Relaxed structures: Fe3Co2O5

A uniaxial stress strained Fe3Co2O5 along [0001]. Positive strain is tensile. Indices refer to the conventional cell of the ordered crystal (R-3m). On the cubic axes of the simpler crystal in which Fe and Co aren't told apart, [0001] is of the type <111>. The atoms and the rest of the lattice relaxed, so that the only stress is the imposed one.

Fe3Co2O5 (R-3m), -0.5% uniaxial strain along [0001], spin-polarized, relaxed in PBEsol (Quantum ESPRESSO) (doubtful):
{"group": "R-3m", "cell": {"a": 3.067, "c": 34.553}, "sites": [["Co", "6c", 0, 0, 0.1009], ["Fe", "3b", 0, 0, 0.5], ["Fe", "6c", 0, 0, 0.2985], ["O", "3a", 0, 0, 0], ["O", "6c", 0, 0, 0.2], ["O", "6c", 0, 0, 0.4008]]}

Fe3Co2O5 (R-3m), -1% uniaxial strain along [0001], spin-polarized, relaxed in PBEsol (Quantum ESPRESSO):
{"group": "R-3m", "cell": {"a": 3.073, "c": 34.379}, "sites": [["Co", "6c", 0, 0, 0.1009], ["Fe", "3b", 0, 0, 0.5], ["Fe", "6c", 0, 0, 0.2985], ["O", "3a", 0, 0, 0], ["O", "6c", 0, 0, 0.2], ["O", "6c", 0, 0, 0.4008]]}

Fe3Co2O5 (R-3m), -1.5% uniaxial strain along [0001], spin-polarized, relaxed in PBEsol (Quantum ESPRESSO):
{"group": "R-3m", "cell": {"a": 3.079, "c": 34.206}, "sites": [["Co", "6c", 0, 0, 0.1009], ["Fe", "3b", 0, 0, 0.5], ["Fe", "6c", 0, 0, 0.2984], ["O", "3a", 0, 0, 0], ["O", "6c", 0, 0, 0.2001], ["O", "6c", 0, 0, 0.4009]]}

Fe3Co2O5 (R-3m), -1.5% uniaxial strain along [0001], other dimensions held, spin-polarized, relaxed in PBEsol (Quantum ESPRESSO):
{"group": "R-3m", "cell": {"a": 3.062, "c": 34.206}, "sites": [["Co", "6c", 0, 0, 0.1009], ["Fe", "3b", 0, 0, 0.5], ["Fe", "6c", 0, 0, 0.2985], ["O", "3a", 0, 0, 0], ["O", "6c", 0, 0, 0.2001], ["O", "6c", 0, 0, 0.401]]}
